Lu2PtAl (Amm2)

Lu2PtAl was modelled from La2PtAl (Amm2) by replacing La by Lu.

The geometry is from PBEsol (our DFT code, 420 eV cutoff) under symmetry constraints. Values from the hybrid HSE06 (our DFT code) follow a separate relaxation.

Computing times, on virtual CPUs of a shared AMD EPYC server
Method | k-points | One run
PBEsol (our DFT code) | 10×10×10 | 78 s on 1 CPU
HSE06 (our DFT code) | 8×8×8 | 77 s on 6 CPUs
One run is the wall time to compute the 4-atom cell from scratch, at fixed geometry with those k-points, plus any analysis of its bands, orbitals and charges, which differs between methods.

The plasma energy is the unscreened one, from the bands' slopes on the Fermi surface, which was sampled on a fine grid of its own, and not on the k-mesh. It is not the plasmon's energy, which is shifted by transitions between bands. Among metals that have been measured, Drude fits to optical data mostly come within 10% of such values for simple and noble metals. They are up to about 40% lower for transition metals and their compounds, and lower still for strongly correlated ones. The mean over directions is a root mean square. Spin-orbit coupling can matter with Pt: in tests on metals with 5d elements, it lowered the plasma energy by 5% typically and 17% at most. The product ρλ of resistivity and mean free path follows from the Fermi surface alone, which was sampled on a fine grid of its own, and not on the k-mesh. It assumes one mean free path λ for all electrons, and gives neither ρ nor λ by itself. The smaller it is, the less resistivity a thin film's or wire's surfaces add. As a guide to real films it is rough: among metals that have been measured, fits to resistivity against thickness match it for some, and are larger for most, at times tenfold. The mean over directions is a harmonic one. Spin-orbit coupling can matter with Pt: in tests on W and Pt, it raised ρλ by 10 to 25%. HSE06 tends to make a metal's bands too wide and its moments too large, so a GGA is often nearer to measurement.

{"space_group": "Amm2 (No. 38)", "abc_angstrom": [3.834, 4.164, 10.783], "angles": [90, 90, 90], "sites": [["Al", "2b", 0.5, 0, 0.4192], ["Lu", "2a", 0, 0, 0.0044], ["Lu", "2b", 0.5, 0, 0.7085], ["Pt", "2a", 0, 0, 0.2646]]}

Property | PBEsol | HSE06
Formation energy (eV/atom) | −0.794 | −0.925
Volume per atom (Å³) | 21.52 | 22.53
Drude plasma energy (mean over directions), in eV | 3.34 | n/a
Resistivity times mean free path, ρλ (mean over directions), in 10⁻¹⁶ Ω m² | 14.8 | n/a

It has no band gap in PBEsol. It has none in HSE06 either. Local-orbital rev-vdW-DF2 in the program CP2K has no result, as it failed a test of convergence. r2SCAN in our DFT code has no result, as it relaxes the crystal to another structure.